Tetragonal Nb2MoGe2 from first principles

This crystal was modelled from Nb2MoSi2 (P4/mbm) by replacing Si by Ge.

We optimised the atoms and lattice with plane-wave r2SCAN in our DFT code, keeping the symmetry. For comparison we relaxed it with the hybrid HSE06 (our DFT code), PBEsol (our DFT code) and the machine-learned potential PET-OMat-S.

Computing times, on virtual CPUs of a shared AMD EPYC server
Method | k-points | One run
r2SCAN (our DFT code) | 5×5×9 | 49 s on 1 CPU
PBEsol (our DFT code) | 5×5×9 | 20 s on 1 CPU
SCAN (VASP) | 5×5×9 | not given
HSE06 (our DFT code) | 5×5×9 | 48 s on 6 CPUs
PET-OMat-S | n/a | under 1 s on 1 CPU
One run is the wall time to compute the 10-atom cell from scratch, at fixed geometry with those k-points, plus any analysis of its bands, orbitals and charges, which differs between methods.

HSE06 tends to make a metal's bands too wide and its moments too large, so a GGA is often nearer to measurement. The density of states is a broadened average over interpolated bands, and can be 20% or more from the value at the Fermi level itself.

The crystal is tetragonal (P4/mbm). Its primitive cell in extended XYZ format, in Å:
10
Lattice="6.7162 0 0 0 6.7162 0 0 0 3.5965" pbc="T T T"
Ge 2.447 5.805 1.798
Ge 4.27 0.911 1.798
Ge 0.911 2.447 1.798
Ge 5.805 4.27 1.798
Nb 1.113 4.471 0
Nb 5.604 2.245 0
Nb 2.245 1.113 0
Nb 4.471 5.604 0
Mo 0 0 1.798
Mo 3.358 3.358 1.798

At 0 K, PBEsol finds no imaginary vibration at the zone centre.

Property | Method and value
Formation energy (eV/atom) | r2SCAN gives −0.336, HSE06 gives −0.381, PBEsol gives −0.362, PET-OMat-S gives −0.282
Volume per atom (Å³) | r2SCAN gives 16.22, HSE06 gives 16.01, PBEsol gives 15.92, PET-OMat-S gives 16.53
Bulk modulus (GPa) | r2SCAN gives 197, PBEsol gives 202, PET-OMat-S gives 181
Density of states within 0.4 eV of E_F (states/eV per atom) | r2SCAN gives 0.61, HSE06 gives 0.48, PBEsol gives 0.66
Shear modulus (GPa) | r2SCAN gives 104, PBEsol gives 105, PET-OMat-S gives 88
Debye temperature from elasticity (K) | r2SCAN gives 452, PBEsol gives 452, PET-OMat-S gives 418

It has no band gap in r2SCAN, and the states at the Fermi level are mainly Nb d and Mo d. It has none in HSE06 either. VdW-DF2 in the program VASP disagrees on the formation energy, giving −0.048 eV/atom.